Crystal record: Sr5Mn5O14 (P-3m1)

The starting structure is that of Ba5V5O14 (P-3m1), with V replaced by Mn, and Ba replaced by Sr.

VASP relaxed the atoms and the lattice in PBE+U, with PBE PAW potentials (O, Mn_pv, Sr_sv), a 520 eV cutoff, Gaussian smearing of 0.05 eV, U = 3.9 eV on Mn d and 5×5×2 k-points along the computed cell's own vectors. r2SCAN was run once at that geometry, with no U, from the same starting spins. The spins are collinear and spin–orbit coupling is left out, so no moment has an orbital part. An atom's moment is the part within a sphere round it, so the atoms' moments needn't add up to the cell's. In a test, such moments on V to Ni lay typically 0.2 to 0.4 μB from measured ordered moments. In a test, a search of spin orders like the one below ended with antiparallel spins for three in four known antiferromagnets, and with parallel ones for seven in eight ferromagnets.

Computing times, on virtual CPUs of a shared server
Method | k-points | Work | Runs | Total CPU time
PBE+U (VASP) | 5×5×2 | 1 cell of 24 atoms, relaxed | 5 | 2.4 h
r2SCAN (VASP) | 5×5×2 | 1 cell of 24 atoms, fixed geometry | 1 | 72 min
A total includes any relaxation, mostly from another method's geometry, and further runs for band edges, spin states, other properties or references, whose cells and meshes can differ.

A machine-learned potential finds that the relaxed structure, once disturbed, distorts and gains about 68 meV per atom or more. The PBE+U formation energy is against the pure elements, each relaxed by the same method but with no U on Mn. It includes the fitted corrections of Wang et al. (2021) that the Materials Project uses: −0.687 eV for each O and −1.668 eV for each Mn. In a test on known compounds, such values lay typically 0.05 eV per atom from measured enthalpies, and over 0.18 in one case of ten. It doesn't show whether the crystal is stable against other compounds.

The crystal is trigonal (P-3m1). Its 24-atom cell in extended XYZ format, in Å:
24
Lattice="5.6485 0 0 -2.8243 4.8918 0 0 0 11.7253" pbc="T T T"
O 4.344 0.753 10.534
O 2.824 3.385 10.534
O 1.305 0.753 10.534
O 1.52 4.139 1.192
O 0 1.506 1.192
O -1.52 4.139 1.192
O 4.279 0.79 3.613
O 2.824 3.311 3.613
O 1.369 0.79 3.613
O 1.455 4.101 8.113
O 0 3.261 5.518
O 2.824 1.631 6.207
O 0 1.581 8.113
O -1.455 4.101 8.113
Mn 0 0 0
Mn 2.824 1.631 4.464
Mn 0 3.261 7.261
Mn 0 0 9.167
Mn 0 0 2.558
Sr 2.824 1.631 0.907
Sr 0 3.261 10.819
Sr 2.824 1.631 8.615
Sr 0 3.261 3.111
Sr 0 0 5.863

Spin moments in μB, in the same order of atoms:
PBE+U: −0.04 −0.04 −0.04 −0.04 −0.04 −0.04 −0.03 −0.03 −0.03 −0.03 −0.05 −0.05 −0.03 −0.03 3.03 3.50 3.50 3.50 3.50 0.00 0.00 0.00 0.00 0.00
r2SCAN: 0.02 0.02 0.02 0.02 0.02 0.02 0.04 0.04 0.04 0.04 0.02 0.02 0.04 0.04 2.82 3.27 3.27 3.31 3.31 0.00 0.00 0.00 0.00 0.00

Property | Method and value
Net spin moment of the 24-atom cell | PBE+U gives 17.00 μB, r2SCAN gives 17.00 μB
Formation energy | PBE+U gives −2.457 eV/atom
Volume | PBE+U gives 13.50 Å³ per atom

In PBE+U the state given has parallel spins, and a gap at the computed k-points. Its spins started with sizes of 5 μB on Mn. The crystal was first relaxed from a start with parallel spins, and two other patterns of signs were then tried at that geometry. The first state is the one given. The nearest other had antiparallel spins that don't cancel, with a net moment of 9.00 μB for this cell, and lay 89 meV per atom of Mn above it. An order that wasn't tried may lie lower. The relaxation kept the symmetry of the atoms and their starting spins. Any distortions of under 0.02 Å were then averaged out.